Crystal record: Ag2HgSiSe4 (Pmn21)

Ag2HgSiSe4 was derived from Ag2HgSnSe4 (Pmn21) by replacing Sn by Si.

r2SCAN: meta-GGA DFT (VASP), gave the structure
HSE06: hybrid DFT (VASP), at the r2SCAN geometry
PBEsol: plane-wave DFT (VASP), relaxed for itself
SevenNet-0: machine-learned potential, relaxed for itself

Computing times, on virtual CPUs of a shared Intel Xeon server
Method | k-points | One run
r2SCAN (VASP) | 3×3×4 | not given
r2SCAN (GPAW) | 3×3×4 | 12 min on 8 CPUs
PBEsol (VASP) | 3×3×4 | not given
HSE06 (VASP) | 2×2×2 | not given
SevenNet-0 | n/a | under 1 s on 1 CPU
One run is the wall time to compute the 16-atom cell from scratch, at fixed geometry with those k-points, plus any analysis of its bands, orbitals and charges, which differs between methods.

Spin-orbit coupling is left out of the properties listed below, though the crystal holds Hg.

Property | Method and value
Band gap (eV) | r2SCAN gives 0.39, HSE06 gives 1.03, PBEsol gives 0.02
Formation energy (eV/atom) | r2SCAN gives −0.320, PBEsol gives −0.235, SevenNet-0 gives −0.281
Volume per atom (Å³) | r2SCAN gives 25.82, PBEsol gives 25.09, SevenNet-0 gives 26.86
Bulk modulus (GPa) | SevenNet-0 gives 43
Harmonic-mean electron mass (m_e) | r2SCAN gives 0.090
Harmonic-mean hole mass (m_e) | r2SCAN gives 0.71

In r2SCAN the gap is direct; the valence edge is mainly Se p and Ag d.

At 0 K, SevenNet-0 finds no imaginary vibration in a supercell of 32 atoms.

Orthorhombic, Pmn21 (No. 31), with a = 8.109 Å, b = 7.327 Å, c = 6.952 Å
Se 2a (0, 0.616, 0.134), 2a (0, 0.311, 0.692), 4b (0.228, 0.166, 0.125)
Ag 4b (0.259, 0.180, 0.499)
Si 2a (0, 0.324, 0.021)
Hg 2a (0, 0.636, 0.525)

Si has 4 Se at 2.27 to 2.30 Å; Ag has 4 Se at 2.61 to 2.68 Å; Hg has 4 Se at 2.65 to 2.73 Å.